Relaxed structures: Ca3SnO

Biaxial strain was applied to Ca3SnO in the (110) plane. Positive strain is tensile. The atoms and the rest of the lattice relaxed, so that the only stress is the imposed one.

Ca3SnO (Pm-3m), relaxed in r2SCAN (VASP):
{"group": "Pm-3m", "cell": {"a": 4.826}, "sites": [["Ca", "3c", 0, 0.5, 0.5], ["O", "1b", 0.5, 0.5, 0.5], ["Sn", "1a", 0, 0, 0]]}

Ca3SnO (Pm-3m), relaxed in PBEsol+D3(BJ) (Quantum ESPRESSO):
{"group": "Pm-3m", "cell": {"a": 4.706}, "sites": [["Ca", "3c", 0, 0.5, 0.5], ["O", "1b", 0.5, 0.5, 0.5], ["Sn", "1a", 0, 0, 0]]}

Ca3SnO (Pm-3m), relaxed in PBE0 (VASP):
{"group": "Pm-3m", "cell": {"a": 4.831}, "sites": [["Ca", "3c", 0, 0.5, 0.5], ["O", "1b", 0.5, 0.5, 0.5], ["Sn", "1a", 0, 0, 0]]}

Ca3SnO (Pm-3m), -1.5% biaxial strain in the (110) plane, relaxed in r2SCAN (VASP):
{"group": "Cmmm", "cell": {"a": 6.723, "b": 6.867, "c": 4.754}, "sites": [["Ca", "2b", 0, 0.5, 0], ["Ca", "4f", 0.25, 0.25, 0.5], ["O", "2c", 0, 0.5, 0.5], ["Sn", "2a", 0, 0, 0]]}

Ca3SnO (Pm-3m), -1.5% biaxial strain in the (110) plane, relaxed in PBEsol (VASP):
{"group": "Cmmm", "cell": {"a": 6.658, "b": 6.802, "c": 4.708}, "sites": [["Ca", "2b", 0, 0.5, 0], ["Ca", "4f", 0.25, 0.25, 0.5], ["O", "2c", 0, 0.5, 0.5], ["Sn", "2a", 0, 0, 0]]}

Ca3SnO (Pm-3m), -1.5% biaxial strain in the (110) plane, relaxed in OFR2 (VASP):
{"group": "Cmmm", "cell": {"a": 6.664, "b": 6.807, "c": 4.712}, "sites": [["Ca", "2b", 0, 0.5, 0], ["Ca", "4f", 0.25, 0.25, 0.5], ["O", "2c", 0, 0.5, 0.5], ["Sn", "2a", 0, 0, 0]]}

Ca3SnO (Pm-3m), -1.5% biaxial strain in the (110) plane, relaxed in HSE06 (VASP):
{"group": "Cmmm", "cell": {"a": 6.73, "b": 6.874, "c": 4.759}, "sites": [["Ca", "2b", 0, 0.5, 0], ["Ca", "4f", 0.25, 0.25, 0.5], ["O", "2c", 0, 0.5, 0.5], ["Sn", "2a", 0, 0, 0]]}

Ca3SnO (Pm-3m), -1.5% biaxial strain in the (110) plane, relaxed in PBE0 (VASP):
{"group": "Cmmm", "cell": {"a": 6.727, "b": 6.866, "c": 4.756}, "sites": [["Ca", "2b", 0, 0.5, 0], ["Ca", "4f", 0.25, 0.25, 0.5], ["O", "2c", 0, 0.5, 0.5], ["Sn", "2a", 0, 0, 0]]}

Ca3SnO (Pm-3m), -1.5% biaxial strain in the (110) plane, relaxed in WC (SIESTA):
{"group": "Cmmm", "cell": {"a": 6.663, "b": 6.808, "c": 4.712}, "sites": [["Ca", "2b", 0, 0.5, 0], ["Ca", "4f", 0.25, 0.25, 0.5], ["O", "2c", 0, 0.5, 0.5], ["Sn", "2a", 0, 0, 0]]}

Ca3SnO (Pm-3m), -0.75% biaxial strain in the (110) plane, relaxed in r2SCAN (VASP):
{"group": "Cmmm", "cell": {"a": 6.775, "b": 6.845, "c": 4.79}, "sites": [["Ca", "2b", 0, 0.5, 0], ["Ca", "4f", 0.25, 0.25, 0.5], ["O", "2c", 0, 0.5, 0.5], ["Sn", "2a", 0, 0, 0]]}

Ca3SnO (Pm-3m), -0.75% biaxial strain in the (110) plane, relaxed in PBEsol (VASP):
{"group": "Cmmm", "cell": {"a": 6.708, "b": 6.78, "c": 4.744}, "sites": [["Ca", "2b", 0, 0.5, 0], ["Ca", "4f", 0.25, 0.25, 0.5], ["O", "2c", 0, 0.5, 0.5], ["Sn", "2a", 0, 0, 0]]}

Ca3SnO (Pm-3m), -0.75% biaxial strain in the (110) plane, relaxed in OFR2 (VASP):
{"group": "Cmmm", "cell": {"a": 6.715, "b": 6.786, "c": 4.748}, "sites": [["Ca", "2b", 0, 0.5, 0], ["Ca", "4f", 0.25, 0.25, 0.5], ["O", "2c", 0, 0.5, 0.5], ["Sn", "2a", 0, 0, 0]]}

Ca3SnO (Pm-3m), -0.75% biaxial strain in the (110) plane, relaxed in HSE06 (VASP):
{"group": "Cmmm", "cell": {"a": 6.781, "b": 6.854, "c": 4.795}, "sites": [["Ca", "2b", 0, 0.5, 0], ["Ca", "4f", 0.25, 0.25, 0.5], ["O", "2c", 0, 0.5, 0.5], ["Sn", "2a", 0, 0, 0]]}

Ca3SnO (Pm-3m), -0.75% biaxial strain in the (110) plane, relaxed in WC (SIESTA):
{"group": "Cmmm", "cell": {"a": 6.714, "b": 6.787, "c": 4.748}, "sites": [["Ca", "2b", 0, 0.5, 0], ["Ca", "4f", 0.25, 0.25, 0.5], ["O", "2c", 0, 0.5, 0.5], ["Sn", "2a", 0, 0, 0]]}

Ca3SnO (Pm-3m), +0.75% biaxial strain in the (110) plane, relaxed in r2SCAN (VASP):
{"group": "Cmmm", "cell": {"a": 6.807, "b": 6.877, "c": 4.863}, "sites": [["Ca", "2b", 0, 0.5, 0], ["Ca", "4f", 0.25, 0.25, 0.5], ["O", "2c", 0, 0.5, 0.5], ["Sn", "2a", 0, 0, 0]]}

Ca3SnO (Pm-3m), +0.75% biaxial strain in the (110) plane, relaxed in PBEsol (VASP):
{"group": "Cmmm", "cell": {"a": 6.738, "b": 6.81, "c": 4.815}, "sites": [["Ca", "2b", 0, 0.5, 0], ["Ca", "4f", 0.25, 0.25, 0.5], ["O", "2c", 0, 0.5, 0.5], ["Sn", "2a", 0, 0, 0]]}

Ca3SnO (Pm-3m), +0.75% biaxial strain in the (110) plane, relaxed in OFR2 (VASP):
{"group": "Cmmm", "cell": {"a": 6.744, "b": 6.816, "c": 4.82}, "sites": [["Ca", "2b", 0, 0.5, 0], ["Ca", "4f", 0.25, 0.25, 0.5], ["O", "2c", 0, 0.5, 0.5], ["Sn", "2a", 0, 0, 0]]}

Ca3SnO (Pm-3m), +0.75% biaxial strain in the (110) plane, relaxed in PBE0 (VASP):
{"group": "Cmmm", "cell": {"a": 6.811, "b": 6.88, "c": 4.865}, "sites": [["Ca", "2b", 0, 0.5, 0], ["Ca", "4f", 0.25, 0.25, 0.5], ["O", "2c", 0, 0.5, 0.5], ["Sn", "2a", 0, 0, 0]]}

Ca3SnO (Pm-3m), +0.75% biaxial strain in the (110) plane, relaxed in WC (SIESTA):
{"group": "Cmmm", "cell": {"a": 6.745, "b": 6.816, "c": 4.819}, "sites": [["Ca", "2b", 0, 0.5, 0], ["Ca", "4f", 0.25, 0.25, 0.5], ["O", "2c", 0, 0.5, 0.5], ["Sn", "2a", 0, 0, 0]]}

Ca3SnO (Pm-3m), +1.5% biaxial strain in the (110) plane, relaxed in r2SCAN (VASP):
{"group": "Cmmm", "cell": {"a": 6.789, "b": 6.928, "c": 4.899}, "sites": [["Ca", "2b", 0, 0.5, 0], ["Ca", "4f", 0.25, 0.25, 0.5], ["O", "2c", 0, 0.5, 0.5], ["Sn", "2a", 0, 0, 0]]}

Ca3SnO (Pm-3m), +1.5% biaxial strain in the (110) plane, relaxed in PBEsol (VASP):
{"group": "Cmmm", "cell": {"a": 6.72, "b": 6.86, "c": 4.851}, "sites": [["Ca", "2b", 0, 0.5, 0], ["Ca", "4f", 0.25, 0.25, 0.5], ["O", "2c", 0, 0.5, 0.5], ["Sn", "2a", 0, 0, 0]]}

Ca3SnO (Pm-3m), +1.5% biaxial strain in the (110) plane, relaxed in PBEsol+D3(BJ) (Quantum ESPRESSO):
{"group": "Cmmm", "cell": {"a": 6.618, "b": 6.754, "c": 4.776}, "sites": [["Ca", "2b", 0, 0.5, 0], ["Ca", "4f", 0.25, 0.25, 0.5], ["O", "2c", 0, 0.5, 0.5], ["Sn", "2a", 0, 0, 0]]}

Ca3SnO (Pm-3m), +1.5% biaxial strain in the (110) plane, relaxed in OFR2 (VASP):
{"group": "Cmmm", "cell": {"a": 6.727, "b": 6.867, "c": 4.856}, "sites": [["Ca", "2b", 0, 0.5, 0], ["Ca", "4f", 0.25, 0.25, 0.5], ["O", "2c", 0, 0.5, 0.5], ["Sn", "2a", 0, 0, 0]]}

Ca3SnO (Pm-3m), +1.5% biaxial strain in the (110) plane, relaxed in PBE0 (VASP):
{"group": "Cmmm", "cell": {"a": 6.789, "b": 6.932, "c": 4.901}, "sites": [["Ca", "2b", 0, 0.5, 0], ["Ca", "4f", 0.25, 0.25, 0.5], ["O", "2c", 0, 0.5, 0.5], ["Sn", "2a", 0, 0, 0]]}

Ca3SnO (Pm-3m), +1.5% biaxial strain in the (110) plane, relaxed in WC (SIESTA):
{"group": "Cmmm", "cell": {"a": 6.728, "b": 6.866, "c": 4.855}, "sites": [["Ca", "2b", 0, 0.5, 0], ["Ca", "4f", 0.25, 0.25, 0.5], ["O", "2c", 0, 0.5, 0.5], ["Sn", "2a", 0, 0, 0]]}

Ca3SnO (Pm-3m), +1.5% biaxial strain in the (110) plane, other dimensions held, relaxed in r2SCAN (VASP):
{"group": "Cmmm", "cell": {"a": 6.826, "b": 6.928, "c": 4.899}, "sites": [["Ca", "2b", 0, 0.5, 0], ["Ca", "4f", 0.25, 0.25, 0.5], ["O", "2c", 0, 0.5, 0.5], ["Sn", "2a", 0, 0, 0]]}

Ca3SnO (Pm-3m), +1.5% biaxial strain in the (110) plane, other dimensions held, relaxed in PBEsol (VASP):
{"group": "Cmmm", "cell": {"a": 6.759, "b": 6.86, "c": 4.851}, "sites": [["Ca", "2b", 0, 0.5, 0], ["Ca", "4f", 0.25, 0.25, 0.5], ["O", "2c", 0, 0.5, 0.5], ["Sn", "2a", 0, 0, 0]]}

Ca3SnO (Pm-3m), +1.5% biaxial strain in the (110) plane, other dimensions held, relaxed in OFR2 (VASP):
{"group": "Cmmm", "cell": {"a": 6.765, "b": 6.867, "c": 4.856}, "sites": [["Ca", "2b", 0, 0.5, 0], ["Ca", "4f", 0.25, 0.25, 0.5], ["O", "2c", 0, 0.5, 0.5], ["Sn", "2a", 0, 0, 0]]}

Ca3SnO (Pm-3m), +1.5% biaxial strain in the (110) plane, other dimensions held, relaxed in HSE06 (VASP):
{"group": "Cmmm", "cell": {"a": 6.833, "b": 6.935, "c": 4.904}, "sites": [["Ca", "2b", 0, 0.5, 0], ["Ca", "4f", 0.25, 0.25, 0.5], ["O", "2c", 0, 0.5, 0.5], ["Sn", "2a", 0, 0, 0]]}

Ca3SnO (Pm-3m), +1.5% biaxial strain in the (110) plane, other dimensions held, relaxed in PBE0 (VASP):
{"group": "Cmmm", "cell": {"a": 6.829, "b": 6.932, "c": 4.901}, "sites": [["Ca", "2b", 0, 0.5, 0], ["Ca", "4f", 0.25, 0.25, 0.5], ["O", "2c", 0, 0.5, 0.5], ["Sn", "2a", 0, 0, 0]]}

Ca3SnO (Pm-3m), +1.5% biaxial strain in the (110) plane, other dimensions held, relaxed in WC (SIESTA):
{"group": "Cmmm", "cell": {"a": 6.765, "b": 6.866, "c": 4.855}, "sites": [["Ca", "2b", 0, 0.5, 0], ["Ca", "4f", 0.25, 0.25, 0.5], ["O", "2c", 0, 0.5, 0.5], ["Sn", "2a", 0, 0, 0]]}
